Relaxed structures: B2NP

In B2NP, a fraction x of the P atoms was replaced by As. Every composition used one cell of 8 atoms with 2 of these sites, and the atoms and the lattice relaxed.

B2NP (Pmn21), relaxed in optPBE-vdW (VASP):
{"group": "Pmn2_1", "cell": {"a": 2.9, "b": 5.093, "c": 4.775}, "sites": [["B", "2a", 0, 0.0652, 0.5248], ["B", "2a", 0, 0.3648, 0.9755], ["N", "2a", 0, 0.0652, 0.8816], ["P", "2a", 0, 0.4227, 0.3682]]}

B2NP (Pmn21), relaxed in rSCAN (VASP):
{"group": "Pmn2_1", "cell": {"a": 2.875, "b": 5.056, "c": 4.734}, "sites": [["B", "2a", 0, 0.0654, 0.5246], ["B", "2a", 0, 0.3639, 0.9756], ["N", "2a", 0, 0.0645, 0.8815], ["P", "2a", 0, 0.4236, 0.3683]]}

B2NP (Pmn21), relaxed in HSEsol (our DFT code):
{"group": "Pmn2_1", "cell": {"a": 2.851, "b": 5.04, "c": 4.696}, "sites": [["B", "2a", 0, 0.0642, 0.5257], ["B", "2a", 0, 0.3604, 0.9741], ["N", "2a", 0, 0.0623, 0.8817], ["P", "2a", 0, 0.4241, 0.3686]]}

B4N2AsP (Pm), relaxed in PBEsol (our DFT code):
{"group": "Pm", "cell": {"a": 4.787, "b": 2.908, "c": 5.15, "beta": 90.01}, "sites": [["As", "1a", 0.6322, 0, 0.5781], ["B", "1a", 0.0392, 0, 0.6393], ["B", "1a", 0.4702, 0, 0.9435], ["B", "1b", 0.5189, 0.5, 0.35], ["B", "1b", 0.9718, 0.5, 0.0659], ["N", "1a", 0.1186, 0, 0.9384], ["N", "1b", 0.6166, 0.5, 0.0629], ["P", "1b", 0.1326, 0.5, 0.4219]]}

B4N2AsP (Pm), relaxed in optPBE-vdW (VASP):
{"group": "Pm", "cell": {"a": 4.855, "b": 2.956, "c": 5.186, "beta": 90.03}, "sites": [["As", "1a", 0.6329, 0, 0.5784], ["B", "1a", 0.0389, 0, 0.6353], ["B", "1a", 0.4699, 0, 0.9426], ["B", "1b", 0.5176, 0.5, 0.353], ["B", "1b", 0.9721, 0.5, 0.0674], ["N", "1a", 0.1188, 0, 0.936], ["N", "1b", 0.616, 0.5, 0.0657], ["P", "1b", 0.1337, 0.5, 0.4216]]}

B4N2AsP (Pm), relaxed in rSCAN (VASP):
{"group": "Pm", "cell": {"a": 4.811, "b": 2.928, "c": 5.141, "beta": 90.03}, "sites": [["As", "1a", 0.6326, 0, 0.5777], ["B", "1a", 0.0379, 0, 0.6359], ["B", "1a", 0.4705, 0, 0.942], ["B", "1b", 0.5179, 0.5, 0.3531], ["B", "1b", 0.9725, 0.5, 0.0674], ["N", "1a", 0.1188, 0, 0.9365], ["N", "1b", 0.6162, 0.5, 0.0651], ["P", "1b", 0.1336, 0.5, 0.4224]]}

B4N2AsP (Pm), relaxed in HSE06 (our DFT code):
{"group": "Pm", "cell": {"a": 4.788, "b": 2.915, "c": 5.136, "beta": 90.01}, "sites": [["As", "1a", 0.6323, 0, 0.5773], ["B", "1a", 0.0384, 0, 0.6383], ["B", "1a", 0.4702, 0, 0.9426], ["B", "1b", 0.5194, 0.5, 0.3515], ["B", "1b", 0.9719, 0.5, 0.0662], ["N", "1a", 0.1184, 0, 0.9379], ["N", "1b", 0.6162, 0.5, 0.0635], ["P", "1b", 0.1332, 0.5, 0.4227]]}

B4N2AsP (Pm), relaxed in HSEsol (our DFT code):
{"group": "Pm", "cell": {"a": 4.767, "b": 2.9, "c": 5.118, "beta": 90.01}, "sites": [["As", "1a", 0.6323, 0, 0.5772], ["B", "1a", 0.0385, 0, 0.6392], ["B", "1a", 0.4703, 0, 0.9428], ["B", "1b", 0.5196, 0.5, 0.3508], ["B", "1b", 0.9718, 0.5, 0.0658], ["N", "1a", 0.1183, 0, 0.9386], ["N", "1b", 0.6163, 0.5, 0.0627], ["P", "1b", 0.1329, 0.5, 0.4228]]}

B2NAs (Pmn21), unstable to distortion according to a learned potential, relaxed in optPBE-vdW (VASP):
{"group": "Pmn2_1", "cell": {"a": 3.019, "b": 5.276, "c": 4.932}, "sites": [["As", "2a", 0, 0.4206, 0.3658], ["B", "2a", 0, 0.06, 0.5339], ["B", "2a", 0, 0.3527, 0.9673], ["N", "2a", 0, 0.0646, 0.883]]}

B2NAs (Pmn21), unstable to distortion according to a learned potential, relaxed in HSE06 (our DFT code):
{"group": "Pmn2_1", "cell": {"a": 2.969, "b": 5.215, "c": 4.86}, "sites": [["As", "2a", 0, 0.4215, 0.3665], ["B", "2a", 0, 0.0594, 0.5328], ["B", "2a", 0, 0.3517, 0.9674], ["N", "2a", 0, 0.0626, 0.8833]]}

B2NAs (Pmn21), unstable to distortion according to a learned potential, relaxed in HSEsol (our DFT code):
{"group": "Pmn2_1", "cell": {"a": 2.952, "b": 5.195, "c": 4.837}, "sites": [["As", "2a", 0, 0.4214, 0.3667], ["B", "2a", 0, 0.0588, 0.5326], ["B", "2a", 0, 0.3512, 0.9674], ["N", "2a", 0, 0.062, 0.8833]]}
